Relaxed structures: Mg3HfAu4

Films of Mg3HfAu4 with (110) faces were cut to different thicknesses. Each has the bulk's composition, and bare surfaces. The in-plane lattice was held at the bulk's, and all atoms relaxed.

The (110) surface of Mg3HfAu4 (P4/mmm), 4.6 Å film, relaxed in r2SCAN:
16
Lattice="13.571 0 0 0 4.6054 0 0 0 15.2855" pbc="T T F"
Mg 3.382 2.303 6.284
Mg 10.189 2.303 6.284
Mg 0 2.303 6.524
Hf 6.785 2.303 6.525
Au 5.062 0 6.61
Au 8.509 0 6.61
Au 1.827 0 6.668
Au 11.744 0 6.668
Au 1.827 2.303 8.617
Au 11.744 2.303 8.617
Au 5.062 2.303 8.675
Au 8.509 2.303 8.675
Mg 0 0 8.762
Hf 6.785 0 8.76
Mg 3.382 0 9.002
Mg 10.189 0 9.002

The (110) surface of Mg3HfAu4 (P4/mmm), 4.6 Å film, relaxed in PBEsol:
16
Lattice="13.5655 0 0 0 4.571 0 0 0 15.2855" pbc="T T F"
Mg 3.397 2.286 6.255
Mg 10.169 2.286 6.255
Mg 0 2.286 6.517
Hf 6.783 2.286 6.531
Au 5.05 0 6.629
Au 8.515 0 6.629
Au 1.851 0 6.699
Au 11.714 0 6.699
Au 1.851 2.286 8.587
Au 11.714 2.286 8.587
Au 5.05 2.286 8.656
Au 8.515 2.286 8.656
Mg 0 0 8.769
Hf 6.783 0 8.754
Mg 3.397 0 9.03
Mg 10.169 0 9.03

The (110) surface of Mg3HfAu4 (P4/mmm), 6.9 Å film, relaxed in r2SCAN:
24
Lattice="13.571 0 0 0 4.6054 0 0 0 17.571" pbc="T T F"
Mg 3.295 2.303 6.418
Mg 10.276 2.303 6.418
Mg 0 2.303 6.456
Au 1.611 0 6.581
Au 4.996 0 6.636
Au 8.575 0 6.636
Au 11.96 0 6.581
Hf 6.785 2.303 6.625
Mg 0 0 8.786
Mg 3.252 0 8.786
Hf 6.785 0 8.786
Mg 10.319 0 8.786
Au 1.642 2.303 8.786
Au 4.937 2.303 8.786
Au 8.634 2.303 8.786
Au 11.929 2.303 8.786
Au 4.996 0 10.935
Au 8.575 0 10.935
Hf 6.785 2.303 10.946
Au 1.611 0 10.99
Au 11.96 0 10.99
Mg 0 2.303 11.115
Mg 3.295 2.303 11.153
Mg 10.276 2.303 11.153

The (110) surface of Mg3HfAu4 (P4/mmm), 6.9 Å film, relaxed in PBEsol:
24
Lattice="13.5655 0 0 0 4.571 0 0 0 17.571" pbc="T T F"
Mg 0 2.286 6.448
Mg 3.295 2.286 6.404
Mg 10.271 2.286 6.404
Au 1.614 0 6.594
Au 11.951 0 6.594
Au 4.99 0 6.651
Au 8.576 0 6.651
Hf 6.783 2.286 6.67
Mg 0 0 8.786
Mg 3.249 0 8.786
Hf 6.783 0 8.786
Mg 10.316 0 8.786
Au 1.645 2.286 8.786
Au 4.913 2.286 8.786
Au 8.652 2.286 8.786
Au 11.921 2.286 8.786
Au 4.99 0 10.92
Au 8.576 0 10.92
Hf 6.783 2.286 10.901
Au 1.614 0 10.977
Au 11.951 0 10.977
Mg 0 2.286 11.123
Mg 3.295 2.286 11.167
Mg 10.271 2.286 11.167

The (110) surface of Mg3HfAu4 (P4/mmm), 9.1 Å film, relaxed in r2SCAN:
32
Lattice="13.571 0 0 0 4.6054 0 0 0 19.8565" pbc="T T F"
Mg 0 2.303 6.414
Mg 3.329 2.303 6.382
Mg 10.242 2.303 6.382
Au 1.641 0 6.573
Au 5.069 0 6.596
Au 8.502 0 6.596
Au 11.93 0 6.573
Hf 6.785 2.303 6.596
Au 1.658 2.303 8.731
Au 11.913 2.303 8.731
Mg 0 0 8.819
Mg 3.275 0 8.777
Hf 6.785 0 8.82
Mg 10.296 0 8.777
Au 4.946 2.303 8.792
Au 8.625 2.303 8.792
Mg 0 2.303 11.038
Hf 6.785 2.303 11.037
Au 1.658 0 11.125
Au 4.946 0 11.065
Au 8.625 0 11.065
Au 11.913 0 11.125
Mg 3.275 2.303 11.079
Mg 10.296 2.303 11.079
Hf 6.785 0 13.261
Au 1.641 2.303 13.283
Au 5.069 2.303 13.261
Au 8.502 2.303 13.261
Au 11.93 2.303 13.283
Mg 0 0 13.443
Mg 3.329 0 13.475
Mg 10.242 0 13.475

The (110) surface of Mg3HfAu4 (P4/mmm), 9.1 Å film, relaxed in PBEsol:
32
Lattice="13.5655 0 0 0 4.571 0 0 0 19.8565" pbc="T T F"
Mg 0 2.286 6.385
Mg 3.34 2.286 6.376
Mg 10.226 2.286 6.376
Au 1.632 0 6.602
Au 5.07 0 6.629
Au 8.496 0 6.629
Au 11.933 0 6.602
Hf 6.783 2.286 6.637
Au 1.654 2.286 8.702
Au 11.911 2.286 8.702
Mg 0 0 8.841
Mg 3.27 0 8.792
Hf 6.783 0 8.843
Mg 10.295 0 8.792
Au 4.936 2.286 8.796
Au 8.63 2.286 8.796
Mg 0 2.286 11.016
Hf 6.783 2.286 11.013
Au 4.936 0 11.061
Au 8.63 0 11.061
Mg 3.27 2.286 11.065
Mg 10.295 2.286 11.065
Au 1.654 0 11.154
Au 11.911 0 11.154
Hf 6.783 0 13.219
Au 5.07 2.286 13.228
Au 8.496 2.286 13.228
Au 1.632 2.286 13.254
Au 11.933 2.286 13.254
Mg 0 0 13.472
Mg 3.34 0 13.48
Mg 10.226 0 13.48

The (110) surface of Mg3HfAu4 (P4/mmm), 11.4 Å film, relaxed in r2SCAN:
40
Lattice="13.571 0 0 0 4.6054 0 0 0 22.142" pbc="T T F"
Mg 0 2.303 6.379
Mg 3.326 2.303 6.381
Mg 10.245 2.303 6.381
Au 1.647 0 6.557
Au 5.08 0 6.619
Au 8.491 0 6.619
Au 11.924 0 6.557
Hf 6.785 2.303 6.595
Au 1.64 2.303 8.714
Au 11.931 2.303 8.714
Mg 0 0 8.773
Mg 3.271 0 8.776
Hf 6.785 0 8.833
Mg 10.3 0 8.776
Au 4.968 2.303 8.776
Au 8.603 2.303 8.776
Au 1.612 0 11.071
Au 4.94 0 11.071
Au 8.631 0 11.071
Au 11.959 0 11.071
Mg 0 2.303 11.071
Mg 3.243 2.303 11.071
Hf 6.785 2.303 11.071
Mg 10.328 2.303 11.071
Hf 6.785 0 13.309
Mg 0 0 13.369
Mg 3.271 0 13.366
Mg 10.3 0 13.366
Au 1.64 2.303 13.428
Au 4.968 2.303 13.366
Au 8.603 2.303 13.366
Au 11.931 2.303 13.428
Au 5.08 0 15.523
Au 8.491 0 15.523
Hf 6.785 2.303 15.547
Au 1.647 0 15.585
Au 11.924 0 15.585
Mg 0 2.303 15.763
Mg 3.326 2.303 15.761
Mg 10.245 2.303 15.761

The (110) surface of Mg3HfAu4 (P4/mmm), 11.4 Å film, relaxed in PBEsol:
40
Lattice="13.5655 0 0 0 4.571 0 0 0 22.142" pbc="T T F"
Mg 0 2.286 6.365
Mg 3.338 2.286 6.387
Mg 10.227 2.286 6.387
Au 1.645 0 6.585
Au 11.921 0 6.585
Au 5.079 0 6.666
Au 8.486 0 6.666
Hf 6.783 2.286 6.656
Au 1.637 2.286 8.706
Au 11.929 2.286 8.706
Mg 0 0 8.785
Mg 3.267 0 8.789
Mg 10.298 0 8.789
Au 4.957 2.286 8.8
Au 8.608 2.286 8.8
Hf 6.783 0 8.877
Au 1.606 0 11.071
Au 4.921 0 11.071
Au 8.644 0 11.071
Au 11.959 0 11.071
Mg 0 2.286 11.071
Mg 3.232 2.286 11.071
Hf 6.783 2.286 11.071
Mg 10.334 2.286 11.071
Hf 6.783 0 13.265
Au 4.957 2.286 13.342
Au 8.608 2.286 13.342
Mg 0 0 13.357
Mg 3.267 0 13.353
Mg 10.298 0 13.353
Au 1.637 2.286 13.436
Au 11.929 2.286 13.436
Au 5.079 0 15.476
Au 8.486 0 15.476
Hf 6.783 2.286 15.486
Au 1.645 0 15.557
Au 11.921 0 15.557
Mg 0 2.286 15.777
Mg 3.338 2.286 15.755
Mg 10.227 2.286 15.755
